Tetragonal SiZrCN from first principles

This crystal was derived from HfZrCN (P4/mmm; itself made from HfN by substitution) by replacing Hf by Si.

How was it computed?
We optimised the atoms and lattice with plane-wave PBEsol in Quantum ESPRESSO, keeping the symmetry. For comparison we relaxed it with the machine-learned potential PET-OMat-S, r2SCAN (VASP) and LDA (VASP).

Computing times, on virtual CPUs of a shared server
Method | k-points | One run
PBEsol (Quantum ESPRESSO) | 12×12×9 | 2.4 min on 1 CPU
LDA (VASP) | 12×12×9 | not given
r2SCAN (VASP) | 12×12×9 | not given
PET-OMat-S | n/a | under 1 s on 1 CPU
One run is the wall time to compute the 4-atom cell from scratch, at fixed geometry with those k-points, plus any analysis of its bands, orbitals and charges, which differs between methods.

A machine-learned potential finds that this structure, once disturbed, distorts and gains at least 356 meV per atom. The density of states is a broadened average over interpolated bands, and can be 20% or more from the value at the Fermi level itself. The formation energy's elemental references include diamond-cubic C. The Fermi velocity is from interpolated bands, which at times puts it 10 to 20% too low.

Where are the atoms?
The crystal is tetragonal (P4/mmm). Its primitive cell in POSCAR format:
SiZrCN
1.0
3.0543 0 0
0 3.0543 0
0 0 4.71
C N Zr Si
1 1 1 1
Direct
0.5 0.5 0
0 0 0.5
0.5 0.5 0.5
0 0 0

What does the calculation predict?
Property | PBEsol | PET-OMat-S | r2SCAN | LDA
Formation energy (eV/atom) | −0.468 | −0.309 | n/a | −0.547
Volume per atom (Å³) | 10.98 | 11.36 | 11.22 | 10.83
Bulk modulus (GPa) | n/a | 194 | n/a | n/a
Density of states at E_F (states/eV per atom) | 0.17 | n/a | 0.16 | 0.16
Mean Fermi velocity (10⁵ m/s) | 10.6 | n/a | 11.1 | 10.7

It has no band gap in PBEsol.

What is known of its stability?
At 0 K, PET-OMat-S finds it unstable, with imaginary vibration at the zone centre (down to 304i cm⁻¹).